Tetragonal BiAlO2S from first principles

This crystal was modelled from BiGaO2S (P4mm) by replacing Ga by Al.

Method
The geometry is from r2SCAN (our DFT code, 500 eV cutoff) under symmetry constraints. Single-point runs followed with the hybrid HSE06 (our DFT code) and RPA@r2SCAN (VASP). Values from PBEsol (our DFT code) follow a separate relaxation.

Computing times, on virtual CPUs of a shared AMD EPYC server
Method | k-points | One run
r2SCAN (our DFT code) | 7×7×5 | 24 s on 1 CPU
PBEsol (our DFT code) | 7×7×5 | 13 s on 1 CPU
r2SCAN+D3(BJ) (our DFT code) | 7×7×5 | 10 s on 1 CPU
DD-RSH-CAM (VASP) | 4×4×3 | not given
HSE06 (our DFT code) | 4×4×3 | 29 s on 1 CPU
RPA@r2SCAN (VASP) | n/a | not given
HSE06+BSE (VASP) | 7×7×5 | not given
One run is the wall time to compute the 5-atom cell from scratch, at fixed geometry with those k-points, plus any analysis of its bands, orbitals and charges, which differs between methods. One run of DD-RSH-CAM (VASP) leaves out the run for its permittivity. Semilocal runs correct the energies, forces and stresses of HSE06 (our DFT code) for a coarse k-mesh, and a single run's time leaves them out. The time of a method with +BSE in its name includes its semilocal bands and screening, but not the run whose gap it borrows. The RPA's time for a cell covers about twenty starts of its program, on the primitive cell and several k-meshes, which count as one run.

Spin-orbit coupling is left out of the properties listed below, though the crystal holds Bi. The formation energy's elemental references include the S8 molecule. The RPA's numerical error is about 5 meV per atom in a crystal with a clear gap and 15 in one without, or at times three times that, so it doesn't resolve smaller differences. The HSE06 k-mesh is coarse, which can put its gap about 0.05 eV off.

Structure
The crystal is tetragonal (P4mm). Its primitive cell in extended XYZ format, in Å:
5
Lattice="3.7102 0 0 0 3.7102 0 0 0 5.5677" pbc="T T T"
O 1.855 0 1.469
O 0 1.855 1.469
S 1.855 1.855 4.255
Al 1.855 1.855 1.985
Bi 0 0 0.001

Al has 4 O at 1.93 and 1 S at 2.27 Å; Bi has 4 O at 2.37 Å.

Properties
Property | Method and value
Band gap (eV) | r2SCAN gives 2.57, HSE06 gives 3.06, PBEsol gives 2.07
Formation energy (eV/atom) | r2SCAN gives −1.823, PBEsol gives −1.727, RPA@r2SCAN gives −1.896
Volume per atom (Å³) | r2SCAN gives 15.33, PBEsol gives 15.17
Mean static permittivity | r2SCAN gives 27.9, PBEsol gives 26.7
Bulk modulus (GPa) | PBEsol gives 116
Harmonic-mean electron mass (m_e) | r2SCAN gives 0.398, HSE06 gives 0.396, PBEsol gives 0.399
Harmonic-mean hole mass (m_e) | r2SCAN gives 0.58, HSE06 gives 0.55, PBEsol gives 0.54

In r2SCAN the gap is indirect; the valence edge is mainly S p, O p and Bi s; the conduction edge is mainly Bi p. Excitons were added by the Bethe-Salpeter equation (HSE06+BSE, in VASP), on r2SCAN bands moved rigidly to the gap of HSE06. The equation's k-mesh and limited bands can put its refractive index 5% off, or 10% near the absorption edge. HSE06's gap is often 1 to 3 eV too narrow in a wide-gap crystal, and about 1 eV in a thin film, which puts the excitons too low by as much, and an index up to 15% too high. In HSE06+BSE, the mean refractive index at 589 nm is 2.83. The cohesive energies that follow leave out zero-point motion and spin-orbit coupling. Auxiliary-field quantum Monte Carlo (AFQMC, in our DFT code with VASP) gives a cohesive energy of 4.78 ± 0.07 eV/atom at the r2SCAN geometry, while PBEsol gives 5.09, r2SCAN gives 4.70, Hartree-Fock gives 2.53 and the RPA on Hartree-Fock's orbitals gives 4.28.

Stability
At 0 K, r2SCAN finds no imaginary vibration at the zone centre.